Magnetic moments of Li5CrNi4O10 (R-3m)

The starting structure is that of Li5FeNi4O10 (R-3m), with Fe replaced by Cr.

VASP relaxed the atoms and the lattice in PBE+U, with PBE PAW potentials (Li_sv, O, Cr_pv, Ni_pv), a 520 eV cutoff, Gaussian smearing of 0.05 eV, U = 3.7 eV on Cr d, U = 6.2 eV on Ni d and 9×9×9 k-points along the computed cell's own vectors. The spins are collinear and spin–orbit coupling is left out, so no moment has an orbital part. An atom's moment is the part within a sphere round it, so the atoms' moments needn't add up to the cell's. In a test, such moments on V to Ni lay typically 0.2 to 0.4 μB from measured ordered moments. In a test, a search of spin orders like the one below ended with antiparallel spins for three in four known antiferromagnets, and with parallel ones for seven in eight ferromagnets.

Computing times, on virtual CPUs of a shared Intel Xeon server
Method | k-points | Work | Runs | Total CPU time
PBE+U (VASP) | 9×9×9 | 1 cell of 20 atoms, relaxed | 13 | 150 h
A total includes any relaxation, mostly from another method's geometry, and further runs for band edges, spin states, other properties or references, whose cells and meshes can differ.

A machine-learned potential finds that the relaxed structure, once disturbed, distorts and gains about 13 meV per atom or more. The PBE+U formation energy is against the pure elements, each relaxed by the same method but with no U on Cr or Ni. It includes the fitted corrections of Wang et al. (2021) that the Materials Project uses: −0.687 eV for each O, −1.999 eV for each Cr and −2.541 eV for each Ni. In a test on known compounds, such values lay typically 0.05 eV per atom from measured enthalpies, and over 0.18 in one case of ten. It doesn't show whether the crystal is stable against other compounds.

The crystal is trigonal (R-3m). Its 20-atom cell in extended XYZ format, in Å:
20
Lattice="-1.4581 2.5256 0 1.4581 2.5256 0 -1.4581 -0.8418 -23.9569" pbc="T T T"
Li 0 1.684 -9.536
Li 0 3.367 -4.775
Li -1.458 0.842 -19.182
Li -1.458 2.526 -14.421
Li 0 0 0
O -1.458 0.842 -22.654
O 0 3.367 -8.235
O 0 1.684 -13.083
O 0 1.684 -6.062
O -1.458 0.842 -15.722
O -1.458 2.526 -17.895
O -1.458 2.526 -3.471
O 0 1.684 -20.486
O -1.458 2.526 -10.874
O 0 3.367 -1.303
Cr -1.458 0.842 -11.978
Ni 0 1.684 -16.803
Ni 0 1.684 -2.386
Ni -1.458 2.526 -21.571
Ni -1.458 2.526 -7.154

Spin moments in μB, in the same order of atoms:
PBE+U: 0.00 0.00 0.00 0.00 0.00 −0.19 −0.17 −0.02 −0.19 −0.17 −0.19 −0.20 −0.20 −0.02 −0.19 2.93 1.44 1.43 1.43 1.44

Net spin moment of the 20-atom cell: PBE+U gives 7.00 μB
Formation energy: PBE+U gives −1.684 eV/atom
Volume: PBE+U gives 8.82 Å³ per atom

In PBE+U the state given has parallel spins, and no gap or one of under 0.1 eV. Its spins started with sizes of 4 μB on Cr and 1 μB on Ni. The crystal was first relaxed from a start with parallel spins, and one other pattern of signs was then tried at that geometry. The first state is the one given. The other had antiparallel spins that don't cancel, with a net moment of 1.04 μB for this cell, and lay 2 meV per atom of Cr or Ni above it. So small a difference leaves the true order open. The relaxation kept the symmetry of the atoms and their starting spins. Any distortions of under 0.02 Å were then averaged out.